Relaxed structures: YSc3O6

In YSc3O6, every Y atom was replaced by Al or Lu. Each began in the structure of YSc3O6, and the atoms and the lattice relaxed within its symmetry.

YSc3O6 (R3), relaxed in PBE (Quantum ESPRESSO):
{"group": "R3", "cell": {"a": 5.468, "c": 14.459}, "sites": [["O", "9b", 0.0312, 0.3572, 0.4195], ["O", "9b", 0.0603, 0.6971, 0.9168], ["Sc", "3a", 0, 0, 0.1451], ["Sc", "3a", 0, 0, 0.357], ["Sc", "3a", 0, 0, 0.8531], ["Y", "3a", 0, 0, 0.636]]}

AlSc3O6 (R3), relaxed in PBE (Quantum ESPRESSO):
{"group": "R3", "cell": {"a": 5.224, "c": 13.939}, "sites": [["Al", "3a", 0, 0, 0.6504], ["O", "9b", 0.0057, 0.6346, 0.9175], ["O", "9b", 0.0117, 0.2943, 0.7451], ["Sc", "3a", 0, 0, 0.1435], ["Sc", "3a", 0, 0, 0.3567], ["Sc", "3a", 0, 0, 0.8614]]}
